Relaxed structures: InAl2Sb3

In InAl2Sb3, every Sb atom was replaced by P or As. Each began in the structure of InAl2Sb3, and the atoms and the lattice relaxed within its symmetry.

InAl2Sb3 (P3m1), relaxed in PBEsol (VASP):
{"group": "P3m1", "cell": {"a": 4.446, "c": 10.871}, "sites": [["Al", "1b", "1/3", "2/3", 0.0041], ["Al", "1c", "2/3", "1/3", 0.3279], ["In", "1a", 0, 0, 0.6682], ["Sb", "1a", 0, 0, 0.9271], ["Sb", "1b", "1/3", "2/3", 0.2503], ["Sb", "1c", "2/3", "1/3", 0.5724]]}

InAl2Sb3 (P3m1), relaxed in LAK (VASP):
{"group": "P3m1", "cell": {"a": 4.53, "c": 11.099}, "sites": [["Al", "1b", "1/3", "2/3", 0.0054], ["Al", "1c", "2/3", "1/3", 0.3281], ["In", "1a", 0, 0, 0.6671], ["Sb", "1a", 0, 0, 0.928], ["Sb", "1b", "1/3", "2/3", 0.2505], ["Sb", "1c", "2/3", "1/3", 0.571]]}

InAl2P3 (P3m1), relaxed in LAK (VASP):
{"group": "P3m1", "cell": {"a": 3.997, "c": 9.818}, "sites": [["Al", "1b", "1/3", "2/3", 0.0072], ["Al", "1c", "2/3", "1/3", 0.3266], ["In", "1a", 0, 0, 0.6678], ["P", "1a", 0, 0, 0.9313], ["P", "1b", "1/3", "2/3", 0.2501], ["P", "1c", "2/3", "1/3", 0.567]]}

InAl2As3 (P3m1), relaxed in PBEsol (VASP):
{"group": "P3m1", "cell": {"a": 4.113, "c": 10.072}, "sites": [["Al", "1b", "1/3", "2/3", 0.0055], ["Al", "1c", "2/3", "1/3", 0.3267], ["As", "1a", 0, 0, 0.9297], ["As", "1b", "1/3", "2/3", 0.2502], ["As", "1c", "2/3", "1/3", 0.5693], ["In", "1a", 0, 0, 0.6685]]}

InAl2As3 (P3m1), relaxed in LAK (VASP):
{"group": "P3m1", "cell": {"a": 4.162, "c": 10.222}, "sites": [["Al", "1b", "1/3", "2/3", 0.0068], ["Al", "1c", "2/3", "1/3", 0.3268], ["As", "1a", 0, 0, 0.9306], ["As", "1b", "1/3", "2/3", 0.2501], ["As", "1c", "2/3", "1/3", 0.5678], ["In", "1a", 0, 0, 0.6679]]}

InAl2As3 (P3m1), held on the lattice of InAl2Sb3, relaxed in PBEsol (VASP):
{"group": "P3m1", "cell": {"a": 4.446, "c": 10.871}, "sites": [["Al", "1b", "1/3", "2/3", 0.0071], ["Al", "1c", "2/3", "1/3", 0.3287], ["As", "1a", 0, 0, 0.9286], ["As", "1b", "1/3", "2/3", 0.25], ["As", "1c", "2/3", "1/3", 0.5704], ["In", "1a", 0, 0, 0.6652]]}

InAl2As3 (P3m1), held on the lattice of InAl2Sb3, relaxed in LAK (VASP):
{"group": "P3m1", "cell": {"a": 4.53, "c": 11.1}, "sites": [["Al", "1b", "1/3", "2/3", 0.0088], ["Al", "1c", "2/3", "1/3", 0.3286], ["As", "1a", 0, 0, 0.9301], ["As", "1b", "1/3", "2/3", 0.2496], ["As", "1c", "2/3", "1/3", 0.5685], ["In", "1a", 0, 0, 0.6643]]}
